Computed properties of KNaCdSnS4 (C2)

KNaCdSnS4 was derived from KNaCdSnS4 (I-4) by rearranging the Cd and Sn atoms into a pattern of space group C2.

Method
We optimised the atoms and lattice with plane-wave PBEsol in VASP, keeping the symmetry. We then ran the hybrid HSE06 (VASP) on the result.

Computing times, on virtual CPUs of a shared AMD EPYC server
Method | k-points | One run
PBEsol (VASP) | 3×3×3 | 4.6 min on 4 CPUs
MGGAC (VASP) | 3×3×3 | 7 min on 4 CPUs
PBE0 (VASP) | 2×2×2 | 9.3 min on 16 CPUs
HSE06 (VASP) | 2×2×2 | 9.8 min on 16 CPUs
One run is the wall time to compute the 24-atom cell from scratch, at fixed geometry with those k-points, plus any analysis of its bands, orbitals and charges, which differs between methods.

The cell's proportions changed by 28% as it relaxed. A machine-learned potential finds that this structure, once disturbed, distorts and gains at least 9 meV per atom. The formation energy's elemental references include the S8 molecule.

Structure
Monoclinic, C2 (No. 5), with a = 8.405 Å, b = 25.646 Å, c = 6.806 Å, β = 127.6°
Na 2b (0, 0.3981, 1/2), 2b (0, 0.7245, 1/2), 2b (0, 0.0659, 1/2)
S 4c (0.264, 0.3998, 0.050), 4c (0.321, 0.7186, 0.095), 4c (0.303, 0.0494, 0.040), 4c (0.219, 0.4773, 0.454), 4c (0.270, 0.3085, 0.563), 4c (0.253, 0.1266, 0.439)
K 2a (0, 0.9817, 0), 2a (0, 0.3125, 0), 2a (0, 0.6463, 0)
Cd 2b (0, 0.9163, 1/2), 2a (0, 0.8417, 0), 2a (0, 0.1531, 0)
Sn 2b (0, 0.2554, 1/2), 2b (0, 0.5627, 1/2), 2a (0, 0.4815, 0)

Stability
In PBEsol another ordering, of space group I-4, lies 65 meV/atom lower.

Properties
Method | Band gap (eV) | Formation energy (eV/atom) | Volume per atom (Å³) | Harmonic-mean electron mass (m_e)
PBEsol | 1.27 | −0.766 | 24.23 | 0.277
HSE06 | 2.26 | n/a | n/a | n/a

In PBEsol the gap is nearly direct in this ordered cell; the valence edge is mainly S p; the conduction edge is mainly S p and Sn s. MGGAC in the program VASP disagrees on the harmonic-mean electron mass, giving 0.410 m_e. PBE0 typically makes a semiconductor's gap 0.5 eV too wide. The hybrid PBE0 in the program VASP disagrees on the band gap, giving 2.90 eV. The machine-learned potential PET-OMat-S has no result, as it relaxes the crystal to another structure.